Relaxed structures: Ge3HfO8

A uniaxial stress strained Ge3HfO8 along [010]. Positive strain is tensile. Indices refer to the conventional cell of the ordered crystal (Immm). The atoms and the rest of the lattice relaxed, so that the only stress is the imposed one.

Ge3HfO8 (Immm), -1.5% uniaxial strain along [010], relaxed in PBEsol (VASP):
{"group": "Immm", "cell": {"a": 6.006, "b": 6.249, "c": 6.479}, "sites": [["Ge", "2b", 0, 0.5, 0.5], ["Ge", "4f", 0.2443, 0, 0.5], ["Hf", "2a", 0, 0, 0], ["O", "4i", 0, 0, 0.3129], ["O", "4j", 0, 0.5, 0.189], ["O", "8n", 0.2321, 0.2999, 0.5]]}

Ge3HfO8 (Immm), -0.75% uniaxial strain along [010], relaxed in PBEsol (VASP):
{"group": "Immm", "cell": {"a": 5.985, "b": 6.297, "c": 6.483}, "sites": [["Ge", "2b", 0, 0.5, 0.5], ["Ge", "4f", 0.2445, 0, 0.5], ["Hf", "2a", 0, 0, 0], ["O", "4i", 0, 0, 0.3131], ["O", "4j", 0, 0.5, 0.1889], ["O", "8n", 0.2323, 0.2998, 0.5]]}

Ge3HfO8 (Immm), +0.75% uniaxial strain along [010], relaxed in PBEsol (VASP):
{"group": "Immm", "cell": {"a": 5.945, "b": 6.392, "c": 6.49}, "sites": [["Ge", "2b", 0, 0.5, 0.5], ["Ge", "4f", 0.2449, 0, 0.5], ["Hf", "2a", 0, 0, 0], ["O", "4i", 0, 0, 0.3135], ["O", "4j", 0, 0.5, 0.1887], ["O", "8n", 0.2328, 0.2998, 0.5]]}

Ge3HfO8 (Immm), +1.5% uniaxial strain along [010], relaxed in PBEsol (VASP):
{"group": "Immm", "cell": {"a": 5.926, "b": 6.44, "c": 6.494}, "sites": [["Ge", "2b", 0, 0.5, 0.5], ["Ge", "4f", 0.245, 0, 0.5], ["Hf", "2a", 0, 0, 0], ["O", "4i", 0, 0, 0.3137], ["O", "4j", 0, 0.5, 0.1885], ["O", "8n", 0.233, 0.2999, 0.5]]}

Ge3HfO8 (Immm), +1.5% uniaxial strain along [010], other dimensions held, relaxed in PBEsol (VASP):
{"group": "Immm", "cell": {"a": 5.964, "b": 6.44, "c": 6.487}, "sites": [["Ge", "2b", 0, 0.5, 0.5], ["Ge", "4f", 0.2449, 0, 0.5], ["Hf", "2a", 0, 0, 0], ["O", "4i", 0, 0, 0.3139], ["O", "4j", 0, 0.5, 0.1886], ["O", "8n", 0.2332, 0.3002, 0.5]]}
